Relaxed structures: Al2BiSbO8

In Al2BiSbO8, one Al atom in 4 was replaced by Si, Ga or Hg. All runs used one cell of 24 atoms, in which the atoms and the lattice relaxed.

Si substituting for Al in Al2BiSbO8 (Cmmm), 1 in 4, relaxed in r2SCAN (VASP):
24
Lattice="6.4271 0 0 0 -6.4254 0 -3.2135 3.2127 -6.2253" pbc="T T T"
Bi 3.214 -3.213 -6.21
O -1.087 -3.213 -6.106
O 1.087 -3.213 -6.106
Si 0 -3.213 -4.598
O 3.214 -1.857 -4.553
O 0 -1.402 -4.553
Al 3.214 0 -4.613
O 0 1.402 -4.553
O 3.214 1.857 -4.553
O -1.191 -3.213 -3.208
O 1.191 -3.213 -3.208
Sb 3.214 -3.213 -3.14
Sb 0 0 -3.108
O 1.971 0 -3.11
O 4.456 0 -3.11
O 0 -5.076 -1.666
O 3.214 -4.553 -1.691
O 3.214 -1.872 -1.691
O 0 -1.35 -1.666
Al 0 -3.213 -1.607
Al 3.214 0 -1.627
O 1.118 -3.213 -0.008
Bi 3.214 -3.213 -0.01
O 5.309 -3.213 -0.008

Si substituting for Al in Al2BiSbO8 (Cmmm), 1 in 4, relaxed in PBEsol (VASP):
24
Lattice="6.4344 0 0 0 -6.4499 0 -3.2172 3.2249 -6.2407" pbc="T T T"
Bi 3.217 -3.225 -6.225
O -1.085 -3.225 -6.123
O 1.085 -3.225 -6.123
Si 0 -3.225 -4.615
O 3.217 -1.864 -4.571
O 0 -1.408 -4.572
Al 3.217 0 -4.627
O 0 1.408 -4.572
O 3.217 1.864 -4.571
O -1.185 -3.225 -3.216
O 1.185 -3.225 -3.216
Sb 3.217 -3.225 -3.148
Sb 0 0 -3.115
O 1.981 0 -3.117
O 4.453 0 -3.117
O 0 -5.095 -1.665
O 3.217 -4.57 -1.687
O 3.217 -1.88 -1.687
O 0 -1.355 -1.665
Al 0 -3.225 -1.61
Al 3.217 0 -1.622
O 1.116 -3.225 -0.007
Bi 3.217 -3.225 -0.009
O 5.319 -3.225 -0.007

Ga substituting for Al in Al2BiSbO8 (Cmmm), 1 in 4, relaxed in r2SCAN (VASP):
24
Lattice="6.3986 0 0 0 -6.5227 0 -3.1993 3.2614 -6.2214" pbc="T T T"
O -2.059 0 -6.214
O 2.059 0 -6.214
Ga 0 -3.261 -4.617
O 3.199 -1.922 -4.585
O 0 -1.315 -4.588
Al 3.199 0 -4.616
O 0 1.315 -4.588
O 3.199 1.922 -4.585
O -1.237 -3.261 -3.054
O 1.237 -3.261 -3.054
Sb 3.199 -3.261 -3.104
Sb 0 0 -3.101
O 1.979 0 -3.117
O 4.419 0 -3.117
O 0 -5.175 -1.636
O 3.199 -4.611 -1.636
Al 0 -3.261 -1.58
O 3.199 -1.912 -1.636
O 0 -1.348 -1.636
Al 3.199 0 -1.63
O 2.044 0 -0.055
O 4.354 0 -0.055
Bi 3.199 -3.261 -0.011
Bi 0 0 -0.005

Ga substituting for Al in Al2BiSbO8 (Cmmm), 1 in 4, relaxed in PBEsol (VASP):
24
Lattice="6.4073 0 0 0 -6.5444 0 -3.2037 3.2722 -6.2417" pbc="T T T"
O -2.068 0 -6.234
O 2.068 0 -6.234
Ga 0 -3.272 -4.635
O 3.204 -1.927 -4.603
O 0 -1.322 -4.606
Al 3.204 0 -4.634
O 0 1.322 -4.606
O 3.204 1.927 -4.603
O -1.229 -3.272 -3.066
O 1.229 -3.272 -3.066
Sb 3.204 -3.272 -3.115
Sb 0 0 -3.111
O 1.99 0 -3.127
O 4.418 0 -3.127
O 0 -5.191 -1.638
O 3.204 -4.627 -1.639
Al 0 -3.272 -1.582
O 3.204 -1.917 -1.639
O 0 -1.354 -1.638
Al 3.204 0 -1.631
O 2.054 0 -0.053
O 4.353 0 -0.053
Bi 3.204 -3.272 -0.011
Bi 0 0 -0.005

Hg substituting for Al in Al2BiSbO8 (Cmmm), 1 in 4, spin-polarized, relaxed in r2SCAN (VASP):
24
Lattice="6.4553 0 0 0 -6.6341 0 -3.2277 3.317 -6.356" pbc="T T T"
O -2.085 0 -6.316
O 2.085 0 -6.316
Hg 0 -3.317 -4.719
O 3.228 -1.993 -4.677
O 0 -1.234 -4.693
Al 3.228 0 -4.713
O 0 1.234 -4.693
O 3.228 1.993 -4.677
O 2.003 0 -3.216
O 4.452 0 -3.216
Sb 3.228 -3.317 -3.149
Sb 0 0 -3.13
O -1.304 -3.317 -2.903
O 1.304 -3.317 -2.903
O 0 -5.269 -1.68
O 3.228 -4.693 -1.674
O 3.228 -1.941 -1.674
O 0 -1.365 -1.68
Al 3.228 0 -1.745
Al 0 -3.317 -1.532
O 2.013 0 -0.263
O 4.443 0 -0.263
Bi 3.228 -3.317 -0.056
Bi 0 0 -0.027

Hg substituting for Al in Al2BiSbO8 (Cmmm), 1 in 4, spin-polarized, relaxed in PBEsol (VASP):
24
Lattice="6.4694 0 0 0 -6.6607 0 -3.2347 3.3304 -6.3683" pbc="T T T"
O -2.096 0 -6.33
O 2.096 0 -6.33
Hg 0 -3.33 -4.729
O 3.235 -1.998 -4.69
O 0 -1.244 -4.705
Al 3.235 0 -4.727
O 0 1.244 -4.705
O 3.235 1.998 -4.69
Sb 3.235 -3.33 -3.159
O 2.015 0 -3.221
O 4.455 0 -3.221
Sb 0 0 -3.139
O -1.295 -3.33 -2.916
O 1.295 -3.33 -2.916
O 0 -5.289 -1.678
O 3.235 -4.713 -1.679
O 3.235 -1.948 -1.679
O 0 -1.372 -1.678
Al 3.235 0 -1.746
Al 0 -3.33 -1.53
O 2.028 0 -0.253
O 4.441 0 -0.253
Bi 3.235 -3.33 -0.053
Bi 0 0 -0.024
